Relaxed structures: MoP

In MoP, one P atom in 18 was replaced by F or Br. All runs used one cell of 36 atoms, in which the atoms and the lattice relaxed.

MoP (P3m1), relaxed in r2SCAN+D3(BJ)-ATM:
{"group": "P3m1", "cell": {"a": 3.222, "c": 3.177}, "sites": [["Mo", "1a", 0, 0, 0.9999], ["P", "1c", "2/3", "1/3", 0.5001]]}

F substituting for P in MoP (P3m1), 1 in 18, relaxed in r2SCAN:
{"group": "R3m", "cell": {"a": 9.648, "c": 19.249}, "sites": [["F", "3a", 0, 0, 0.9977], ["Mo", "9b", 0.1037, 0.5518, 0.5525], ["Mo", "9b", 0.1078, 0.5539, 0.7232], ["Mo", "9b", 0.1082, 0.5541, 0.221], ["Mo", "9b", 0.1099, 0.5549, 0.0549], ["Mo", "9b", 0.1103, 0.2206, 0.7211], ["Mo", "9b", 0.1103, 0.5551, 0.8891], ["P", "3a", 0, 0, 0.1393], ["P", "3a", 0, 0, 0.3059], ["P", "3a", 0, 0, 0.4718], ["P", "3a", 0, 0, 0.6367], ["P", "3a", 0, 0, 0.8103], ["P", "18c", 0.0013, 0.3342, 0.8042], ["P", "18c", 0.0027, 0.3359, 0.6378]]}

F substituting for P in MoP (P3m1), 1 in 18, relaxed in PBEsol:
{"group": "R3m", "cell": {"a": 9.559, "c": 19.208}, "sites": [["F", "3a", 0, 0, 0.9959], ["Mo", "9b", 0.1052, 0.5526, 0.5527], ["Mo", "9b", 0.1078, 0.5539, 0.7233], ["Mo", "9b", 0.1086, 0.5543, 0.2211], ["Mo", "9b", 0.1102, 0.5551, 0.055], ["Mo", "9b", 0.1104, 0.2208, 0.7211], ["Mo", "9b", 0.1107, 0.5553, 0.8891], ["P", "3a", 0, 0, 0.1388], ["P", "3a", 0, 0, 0.3057], ["P", "3a", 0, 0, 0.4719], ["P", "3a", 0, 0, 0.6369], ["P", "3a", 0, 0, 0.8092], ["P", "18c", 0.0003, 0.3308, 0.9713], ["P", "18c", 0.0013, 0.3342, 0.8045]]}

F substituting for P in MoP (P3m1), 1 in 18, relaxed in r2SCAN+D3(BJ)-ATM:
{"group": "R3m", "cell": {"a": 9.612, "c": 19.212}, "sites": [["F", "3a", 0, 0, 0.9973], ["Mo", "9b", 0.1041, 0.552, 0.5526], ["Mo", "9b", 0.1081, 0.554, 0.7232], ["Mo", "9b", 0.1083, 0.5541, 0.221], ["Mo", "9b", 0.1099, 0.555, 0.0549], ["Mo", "9b", 0.1103, 0.2206, 0.7211], ["Mo", "9b", 0.1104, 0.5552, 0.8892], ["P", "3a", 0, 0, 0.1393], ["P", "3a", 0, 0, 0.3059], ["P", "3a", 0, 0, 0.4718], ["P", "3a", 0, 0, 0.6367], ["P", "3a", 0, 0, 0.8101], ["P", "18c", 0.0014, 0.3342, 0.8043], ["P", "18c", 0.0028, 0.336, 0.6378]]}

F substituting for P in MoP (P3m1), 1 in 18, relaxed in HSE06:
{"group": "R3m", "cell": {"a": 9.554, "c": 19.19}, "sites": [["F", "3a", 0, 0, 0.0006], ["Mo", "9b", 0.1033, 0.5517, 0.5528], ["Mo", "9b", 0.1075, 0.5538, 0.2209], ["Mo", "9b", 0.1079, 0.5539, 0.723], ["Mo", "9b", 0.1093, 0.5546, 0.055], ["Mo", "9b", 0.1099, 0.2197, 0.7209], ["Mo", "9b", 0.1103, 0.5551, 0.8891], ["P", "3a", 0, 0, 0.1395], ["P", "3a", 0, 0, 0.3062], ["P", "3a", 0, 0, 0.4719], ["P", "3a", 0, 0, 0.6357], ["P", "3a", 0, 0, 0.81], ["P", "18c", 0.0018, 0.3339, 0.8041], ["P", "18c", 0.0024, 0.3353, 0.6377]]}

Br substituting for P in MoP (P3m1), 1 in 18, relaxed in r2SCAN:
{"group": "R3m", "cell": {"a": 9.746, "c": 19.146}, "sites": [["Br", "3a", 0, 0, 0.9721], ["Mo", "9b", 0.1017, 0.5508, 0.7236], ["Mo", "9b", 0.1019, 0.5509, 0.554], ["Mo", "9b", 0.1099, 0.5549, 0.2225], ["Mo", "9b", 0.1102, 0.5551, 0.3889], ["Mo", "9b", 0.1106, 0.2212, 0.3892], ["Mo", "9b", 0.1107, 0.2214, 0.2218], ["P", "3a", 0, 0, 0.137], ["P", "3a", 0, 0, 0.3054], ["P", "3a", 0, 0, 0.4738], ["P", "3a", 0, 0, 0.6391], ["P", "3a", 0, 0, 0.8059], ["P", "18c", 0.0002, 0.3368, 0.9722], ["P", "18c", 0.0002, 0.3323, 0.4722]]}

Br substituting for P in MoP (P3m1), 1 in 18, relaxed in PBEsol:
{"group": "R3m", "cell": {"a": 9.66, "c": 19.087}, "sites": [["Br", "3a", 0, 0, 0.9722], ["Mo", "9b", 0.1024, 0.5512, 0.7234], ["Mo", "9b", 0.1027, 0.5514, 0.5541], ["Mo", "9b", 0.1102, 0.5551, 0.2224], ["Mo", "9b", 0.1104, 0.5552, 0.389], ["Mo", "9b", 0.1105, 0.221, 0.3892], ["Mo", "9b", 0.1106, 0.2213, 0.2217], ["P", "3a", 0, 0, 0.137], ["P", "3a", 0, 0, 0.3053], ["P", "3a", 0, 0, 0.4737], ["P", "3a", 0, 0, 0.6392], ["P", "3a", 0, 0, 0.806], ["P", "18c", 0.0002, 0.3367, 0.9722], ["P", "18c", 0.0004, 0.3323, 0.4722]]}

Br substituting for P in MoP (P3m1), 1 in 18, relaxed in r2SCAN+D3(BJ)-ATM:
{"group": "R3m", "cell": {"a": 9.71, "c": 19.107}, "sites": [["Br", "3a", 0, 0, 0.9722], ["Mo", "9b", 0.1019, 0.5509, 0.7235], ["Mo", "9b", 0.1021, 0.551, 0.5541], ["Mo", "9b", 0.1099, 0.555, 0.2225], ["Mo", "9b", 0.1103, 0.5551, 0.3889], ["Mo", "9b", 0.1106, 0.2211, 0.3892], ["Mo", "9b", 0.1107, 0.2213, 0.2218], ["P", "3a", 0, 0, 0.137], ["P", "3a", 0, 0, 0.3054], ["P", "3a", 0, 0, 0.4738], ["P", "3a", 0, 0, 0.6391], ["P", "3a", 0, 0, 0.806], ["P", "18c", 0.0001, 0.3368, 0.9722], ["P", "18c", 0.0003, 0.3323, 0.4722]]}

Br substituting for P in MoP (P3m1), 1 in 18, relaxed in HSE06:
{"group": "R3m", "cell": {"a": 9.645, "c": 19.076}, "sites": [["Br", "3a", 0, 0, 0.9723], ["Mo", "9b", 0.1024, 0.5512, 0.7233], ["Mo", "9b", 0.1025, 0.5512, 0.5543], ["Mo", "9b", 0.1097, 0.5548, 0.2224], ["Mo", "9b", 0.1105, 0.5553, 0.3889], ["Mo", "9b", 0.1106, 0.2211, 0.2218], ["Mo", "9b", 0.1107, 0.2214, 0.3892], ["P", "3a", 0, 0, 0.1368], ["P", "3a", 0, 0, 0.3055], ["P", "3a", 0, 0, 0.4739], ["P", "3a", 0, 0, 0.6388], ["P", "3a", 0, 0, 0.8061], ["P", "18c", 0, 0.3369, 0.9722], ["P", "18c", 0.0002, 0.3325, 0.4722]]}
